Computed properties of FeGeO2 (Cm)

FeGeO2 was derived from MnGeO2 (Cmc21) by replacing Mn by Fe.

How was it computed?
VASP relaxed the cell in r2SCAN+rVV10, with PBE PAW potentials (O, Fe, Ge_d), a 520 eV cutoff, Gaussian smearing of 0.1 eV. A copy was also relaxed with rev-vdW-DF2 (VASP).

Computing times, on virtual CPUs of a shared Intel Xeon server
Method | k-points | One run
r2SCAN+rVV10 (VASP) | 11×8×11 | not given
rev-vdW-DF2 (VASP) | 11×8×11 | not given
PBEsol+DMFT (w2dynamics) | 12×8×12 | 8.8 min on 8 CPUs
One run is the wall time to compute the 8-atom cell from scratch, at fixed geometry with those k-points, plus any analysis of its bands, orbitals and charges, which differs between methods. DMFT's k-points and times are for primitive cells, which can have fewer atoms, and one run covers its bands and all the iterations of its loop.

To within 0.02 Å, the relaxed crystal has the higher symmetry Cmc21. A machine-learned potential finds that this structure, once disturbed, distorts and gains at least 11 meV per atom. In a test of crystals so near a higher symmetry, about one in twenty had stopped over 1 meV per atom short of its minimum. Bulk FeGeO2 was computed with one antiparallel order, which can lower its symmetry. At its relaxed geometry under rev-vdW-DF2, the parallel order ends about 200 meV per magnetic atom higher, and no other order was tried.

Where are the atoms?
data_FeGeO2
_symmetry_space_group_name_H-M 'Cm'
_symmetry_Int_Tables_number 8
_cell_length_a 14.627
_cell_length_b 2.896
_cell_length_c 4.548
_cell_angle_alpha 90
_cell_angle_beta 90
_cell_angle_gamma 90
loop_
_atom_site_label
_atom_site_fract_x
_atom_site_fract_y
_atom_site_fract_z
O1 0.9351 0 0.7927
O2 0.0649 0 0.2931
O3 0.7144 0 0.2915
O4 0.2856 0 0.7915
Fe1 0.8303 0 0.485
Fe2 0.1696 0 0.9851
Ge1 0.6079 0 0.5275
Ge2 0.3921 0 0.0272

Fe has 4 O at 1.91 to 2.11 Å; Ge has 3 O at 1.89 to 1.90 Å.

What does the calculation predict?
Property | r2SCAN+rVV10 | rev-vdW-DF2
Band gap (eV) | 0.79 | 0.06
Formation energy (eV/atom) | −1.279 | −1.121
Volume per atom (Å³) | 12.04 | 12.00
Harmonic-mean electron mass (m_e) | 4.591 | n/a
Harmonic-mean hole mass (m_e) | 2.20 | n/a

In r2SCAN+rVV10 the gap is indirect; the valence edge is mainly Fe d; the conduction edge is mainly Fe d. Dynamical mean-field theory (PBEsol+DMFT in w2dynamics; U = 7.2 eV and J = 0.82 eV on Fe d; a static U of 8 eV on O p) describes the paramagnet at 600 K. Such results depend on U and J, and a gap is typically 0.6 eV off. The paramagnet is an insulator, whose states are 69% Fe d just below the gap and 59% just above. It has a gap of about 1.6 eV and unscreened d moments of up to 3.8 μB.